Relaxed structures: VFe2Al

A uniaxial stress strained VFe2Al along [001]. Positive strain is tensile. The atoms and the rest of the lattice relaxed, so that the only stress is the imposed one.

VFe2Al (Fm-3m), -1.5% uniaxial strain along [001], relaxed in PBEsol (our DFT code):
{"group": "I4/mmm", "cell": {"a": 4.002, "c": 5.555}, "sites": [["Al", "2a", 0, 0, 0], ["Fe", "4d", 0, 0.5, 0.25], ["V", "2b", 0, 0, 0.5]]}

VFe2Al (Fm-3m), -1.5% uniaxial strain along [001], relaxed in r2SCAN (our DFT code):
{"group": "I4/mmm", "cell": {"a": 4.014, "c": 5.572}, "sites": [["Al", "2a", 0, 0, 0], ["Fe", "4d", 0, 0.5, 0.25], ["V", "2b", 0, 0, 0.5]]}

VFe2Al (Fm-3m), -1.5% uniaxial strain along [001], relaxed in LDA (SIESTA):
{"group": "I4/mmm", "cell": {"a": 3.97, "c": 5.51}, "sites": [["Al", "2a", 0, 0, 0], ["Fe", "4d", 0, 0.5, 0.25], ["V", "2b", 0, 0, 0.5]]}

VFe2Al (Fm-3m), -3% uniaxial strain along [001], relaxed in PBEsol (our DFT code):
{"group": "I4/mmm", "cell": {"a": 4.017, "c": 5.47}, "sites": [["Al", "2a", 0, 0, 0], ["Fe", "4d", 0, 0.5, 0.25], ["V", "2b", 0, 0, 0.5]]}

VFe2Al (Fm-3m), -3% uniaxial strain along [001], relaxed in r2SCAN (our DFT code):
{"group": "I4/mmm", "cell": {"a": 4.027, "c": 5.487}, "sites": [["Al", "2a", 0, 0, 0], ["Fe", "4d", 0, 0.5, 0.25], ["V", "2b", 0, 0, 0.5]]}

VFe2Al (Fm-3m), -3% uniaxial strain along [001], relaxed in LDA (SIESTA):
{"group": "I4/mmm", "cell": {"a": 3.985, "c": 5.426}, "sites": [["Al", "2a", 0, 0, 0], ["Fe", "4d", 0, 0.5, 0.25], ["V", "2b", 0, 0, 0.5]]}

VFe2Al (Fm-3m), -4.5% uniaxial strain along [001], relaxed in PBEsol (our DFT code):
{"group": "I4/mmm", "cell": {"a": 4.032, "c": 5.386}, "sites": [["Al", "2a", 0, 0, 0], ["Fe", "4d", 0, 0.5, 0.25], ["V", "2b", 0, 0, 0.5]]}

VFe2Al (Fm-3m), -4.5% uniaxial strain along [001], relaxed in PBE (GPAW):
{"group": "I4/mmm", "cell": {"a": 4.089, "c": 5.461}, "sites": [["Al", "2a", 0, 0, 0], ["Fe", "4d", 0, 0.5, 0.25], ["V", "2b", 0, 0, 0.5]]}

VFe2Al (Fm-3m), -4.5% uniaxial strain along [001], relaxed in r2SCAN (our DFT code):
{"group": "I4/mmm", "cell": {"a": 4.041, "c": 5.403}, "sites": [["Al", "2a", 0, 0, 0], ["Fe", "4d", 0, 0.5, 0.25], ["V", "2b", 0, 0, 0.5]]}

VFe2Al (Fm-3m), -4.5% uniaxial strain along [001], relaxed in LDA (SIESTA):
{"group": "I4/mmm", "cell": {"a": 4.002, "c": 5.342}, "sites": [["Al", "2a", 0, 0, 0], ["Fe", "4d", 0, 0.5, 0.25], ["V", "2b", 0, 0, 0.5]]}

VFe2Al (Fm-3m), -4.5% uniaxial strain along [001], other dimensions held, relaxed in PBEsol (our DFT code):
{"group": "I4/mmm", "cell": {"a": 3.988, "c": 5.386}, "sites": [["Al", "2a", 0, 0, 0], ["Fe", "4d", 0, 0.5, 0.25], ["V", "2b", 0, 0, 0.5]]}

VFe2Al (Fm-3m), -4.5% uniaxial strain along [001], other dimensions held, relaxed in r2SCAN (our DFT code):
{"group": "I4/mmm", "cell": {"a": 4.0, "c": 5.403}, "sites": [["Al", "2a", 0, 0, 0], ["Fe", "4d", 0, 0.5, 0.25], ["V", "2b", 0, 0, 0.5]]}

VFe2Al (Fm-3m), -4.5% uniaxial strain along [001], other dimensions held, relaxed in LDA (SIESTA):
{"group": "I4/mmm", "cell": {"a": 3.955, "c": 5.342}, "sites": [["Al", "2a", 0, 0, 0], ["Fe", "4d", 0, 0.5, 0.25], ["V", "2b", 0, 0, 0.5]]}
